Relaxed structures: GeS

In GeS, one S atom in 16 was replaced by N, P or Te. All runs used one cell of 32 atoms, in which the atoms and the lattice relaxed.

N substituting for S in GeS (Pnma), 1 in 16, relaxed in rev-vdW-DF2 (VASP):
32
Lattice="-0.0172 7.1955 4.3945 -0.0172 -7.1955 4.3945 10.4798 0 -0.0434" pbc="T T T"
Ge 6.532 -2.69 1.627
Ge 6.827 0.899 1.807
S 1.578 -0.901 2.119
S 1.578 2.7 2.119
S 8.895 -2.66 2.168
N 8.625 0.899 2.528
Ge 3.954 -4.494 2.738
Ge 3.985 -0.879 2.718
Ge 3.985 2.678 2.718
Ge 9.155 -0.626 3.616
Ge 9.155 2.425 3.616
Ge 9.232 -4.455 3.784
Ge 9.232 6.254 3.784
S 3.631 -2.681 4.34
S 3.608 0.899 4.343
S 3.631 4.48 4.34
S 3.624 -6.296 4.351
S 6.798 -0.914 4.41
S 6.798 2.713 4.41
S 6.873 -4.538 4.473
S 6.873 6.337 4.473
Ge 1.241 -6.296 4.905
Ge 1.218 -2.68 4.908
Ge 1.191 0.899 4.93
Ge 1.218 4.479 4.908
Ge 6.515 -2.707 6.021
Ge 6.454 0.899 6.001
S 8.878 -2.737 6.562
S 1.535 -0.898 6.551
S 8.855 0.899 6.584
S 1.535 2.696 6.551
Ge 3.937 -0.903 7.132

P substituting for S in GeS (Pnma), 1 in 16, relaxed in rev-vdW-DF2 (VASP):
32
Lattice="0.0117 7.2994 4.3091 0.0117 -7.2994 4.3091 10.5446 0 0.0282" pbc="T T T"
Ge 1.251 0.912 0.567
Ge 6.585 -2.758 1.649
Ge 6.631 0.912 1.619
P 9.018 0.912 2.066
S 8.977 -2.751 2.181
S 1.612 -0.915 2.161
S 1.612 2.74 2.161
Ge 4.018 -0.894 2.713
Ge 4.018 2.719 2.713
Ge 9.306 -0.882 3.704
Ge 9.306 2.707 3.704
Ge 9.217 -4.572 3.864
Ge 9.217 6.397 3.864
S 3.685 -6.387 4.301
S 6.816 -4.544 4.322
S 3.698 -2.725 4.313
S 6.904 -0.902 4.343
S 3.691 0.912 4.332
S 6.904 2.727 4.343
S 3.698 4.55 4.313
S 6.816 6.369 4.322
Ge 1.28 -2.724 4.849
Ge 1.28 4.548 4.849
Ge 1.263 0.912 4.867
Ge 6.596 -2.717 5.958
Ge 6.592 0.912 5.953
S 8.988 -2.724 6.49
S 1.575 -0.915 6.476
S 1.575 2.739 6.476
S 8.985 0.912 6.555
Ge 3.981 -0.911 7.004
Ge 3.981 2.736 7.004

Te substituting for S in GeS (Pnma), 1 in 16, relaxed in rev-vdW-DF2 (VASP):
32
Lattice="0.0026 7.4113 4.349 0.0026 -7.4113 4.349 10.698 0 0.0062" pbc="T T T"
Ge 1.382 0.926 0.563
Ge 6.511 0.926 1.484
Ge 6.634 -2.759 1.636
Te 9.224 0.926 2.134
S 9.046 -2.775 2.203
S 1.683 -0.928 2.174
S 1.683 2.781 2.174
Ge 4.063 -0.927 2.741
Ge 4.063 2.779 2.741
Ge 9.314 -4.637 3.78
Ge 9.348 -1.101 3.964
Ge 9.348 2.954 3.964
S 3.786 -6.485 4.302
S 6.904 -4.611 4.285
S 3.758 -2.786 4.335
S 3.758 4.639 4.335
S 6.904 6.464 4.285
S 6.948 -0.943 4.408
S 3.759 0.926 4.352
S 6.948 2.796 4.408
Ge 1.367 -2.79 4.903
Ge 1.363 0.926 4.89
Ge 1.367 4.642 4.903
Ge 6.637 -2.799 5.985
Ge 6.679 0.926 6.01
S 1.633 -0.93 6.506
S 9.082 0.926 6.52
S 1.633 2.783 6.506
S 9.048 -2.784 6.552
Ge 4.031 -0.935 7.048
Ge 4.031 2.788 7.048
Ge 9.317 -0.921 8.129
